Computed properties of Fe2MnPd (Cmmm)

Fe2MnPd was modelled from Fe2PtPd (Cmmm) by replacing Pt by Mn.

PBEsol: plane-wave DFT (our DFT code), gave the structure
HSE06: hybrid DFT (our DFT code), relaxed for itself
PET-OMat-S: machine-learned potential, relaxed for itself

Computing times, on virtual CPUs of a shared AMD EPYC server
Method | k-points | One run
PBEsol (our DFT code) | 9×9×14 | 58 s on 1 CPU
r2SCAN (our DFT code) | 9×9×14 | 53 s on 1 CPU
MS0 (VASP) | 9×9×14 | not given
HSE06 (our DFT code) | 7×7×11 | 48 s on 6 CPUs
PET-OMat-S | n/a | under 1 s on 1 CPU
PBEsol+DMFT (w2dynamics) | 20×12×12 | not given
One run is the wall time to compute the 4-atom cell from scratch, at fixed geometry with those k-points, plus any analysis of its bands, orbitals and charges, which differs between methods. DMFT's k-points and times are for primitive cells, which can have fewer atoms, and one run covers its bands and all the iterations of its loop.

The formation energy's elemental references include antiferromagnetic fcc Mn. HSE06 tends to make a metal's bands too wide and its moments too large, so a GGA is often nearer to measurement. Bulk Fe2MnPd was computed with parallel spins. At its relaxed geometry under PBEsol, the lower of two antiparallel starts ends about 50 meV per magnetic atom lower, so the moment, gap and stability given are not the ground state's.

Method | Formation energy (eV/atom) | Spin moment per atom (μB) | Volume per atom (Å³) | Bulk modulus (GPa)
PBEsol | 0.225 | 2.00 | 12.46 | n/a
HSE06 | n/a | 2.74 | n/a | n/a
PET-OMat-S | 0.115 | n/a | 12.76 | 106

It has no band gap in PBEsol, and the states at the Fermi level are mainly Fe d and Mn d. It has none in HSE06 either. BLYP in the program VASP disagrees on the volume per atom, giving 14.21 Å³. Dynamical mean-field theory (PBEsol+DMFT in w2dynamics; U = 6.6 eV and J = 0.82 eV on Fe d; U = 6 eV and J = 0.76 eV on Mn d; U = 5.1 eV and J = 0.7 eV on Pd d) describes the paramagnet at 600 K. Such results depend on U and J. The paramagnet is a bad metal, in which d electrons of Fe and Mn scatter too strongly to form quasiparticles, so it has no mass enhancement. It has unscreened d moments of up to 3.2 μB.

At 0 K, PBEsol finds almost no stiffness against one strain, though HSE06 finds no imaginary vibration at the zone centre. In PBEsol it is unstable against its elements.

The crystal is orthorhombic (Cmmm). Its primitive cell in JSON:
{"lattice_angstrom": [[2.5472, -3.7981, 0.0], [2.5472, 3.7981, 0.0], [0.0, 0.0, 2.5758]], "species": ["Fe", "Fe", "Pd", "Mn"], "fractional": [[0.0, 0.5, 0.0], [0.5, 0.0, 0.0], [0.5, 0.5, 0.5], [0.0, 0.0, 0.5]]}